Relaxed structures: ScAl2BSb4

In ScAl2BSb4, every Sc atom was replaced by Y or In. Each began in the structure of ScAl2BSb4, and the atoms and the lattice relaxed within its symmetry.

YAl2BSb4 (P3m1), held on the lattice of ScAl2BSb4, relaxed in PBE (VASP):
{"group": "P3m1", "cell": {"a": 4.216, "c": 14.793}, "sites": [["Al", "1a", 0, 0, 0.5199], ["Al", "1b", "1/3", "2/3", 0.7635], ["B", "1a", 0, 0, 0.9886], ["Sb", "1a", 0, 0, 0.1429], ["Sb", "1a", 0, 0, 0.699], ["Sb", "1b", "1/3", "2/3", 0.4526], ["Sb", "1b", "1/3", "2/3", 0.9446], ["Y", "1b", "1/3", "2/3", 0.2489]]}
